Tetragonal PtAuSn4 from first principles

The starting structure is a calculated one from the Alexandria database (agm005815962).

Method
We optimised the atoms and lattice with plane-wave r2SCAN in our DFT code, keeping the symmetry. For comparison we relaxed it with the hybrid HSE06 (our DFT code).

Computing times, on virtual CPUs of a shared AMD EPYC server
Method | k-points | One run
r2SCAN (our DFT code) | 8×8×6 | 56 s on 1 CPU
r2SCAN+SOC (our DFT code) | 8×8×6 | 64 s on 2 CPUs
HSE06 (our DFT code) | 7×7×5 | 56 s on 4 CPUs
One run is the wall time to compute the 6-atom cell from scratch, at fixed geometry with those k-points, plus any analysis of its bands, orbitals and charges, which differs between methods.

The plasma energy is the unscreened one, from the bands' slopes on the Fermi surface, which was sampled on a fine grid of its own, and not on the k-mesh. It is not the plasmon's energy, which is shifted by transitions between bands. Among metals that have been measured, Drude fits to optical data mostly come within 10% of such values for simple and noble metals. They are up to about 40% lower for transition metals and their compounds, and lower still for strongly correlated ones. The mean over directions is a root mean square. Spin-orbit coupling can matter with Au and Pt: in tests on metals with 5d elements, it lowered the plasma energy by 5% typically and 17% at most. The resistivity is only the part that phonons cause in a perfect, ordered crystal, by the Boltzmann equation with harmonic phonons and no thermal expansion. In tests, half of 74 compounds measured 1.1 to 2 times r2SCAN's value, or 1.2 to 2.1 times PBEsol's, in part from their defects. A quarter measured more, carbides often several times as much, and a few about a third less than was computed. Spin-orbit coupling is left out, and can matter with Au or Pt: in tests with Ta, W, Re, Ir and Pt, leaving it out put the resistivity 4 to 36% low. The mean over directions is the inverse of the mean conductivity, and is near a polycrystal's value. HSE06 tends to make a metal's bands too wide and its moments too large, so a GGA is often nearer to measurement.

Properties
Formation energy (eV/atom): r2SCAN gives −0.225, HSE06 gives −0.270
Volume per atom (Å³): r2SCAN gives 24.00, HSE06 gives 23.92
Resistivity from phonons at 300 K (mean over directions), in μΩ cm: r2SCAN gives 21.9
Drude plasma energy (mean over directions), in eV: r2SCAN gives 5.91

It has no band gap in r2SCAN. It has none in HSE06 either. GAM in the program VASP disagrees on the volume per atom, giving 25.90 Å³. rVV10 in the program VASP disagrees on the volume per atom, giving 25.69 Å³.

Stability
At 0 K, r2SCAN finds no imaginary vibration in a supercell of 108 atoms.

Structure
The crystal is tetragonal, P4/mmm (No. 123), with a = 4.659 Å, c = 6.635 Å. Its sites are Sn 4i (0, 1/2, 0.242); Pt 1a (0, 0, 0); Au 1d (1/2, 1/2, 1/2).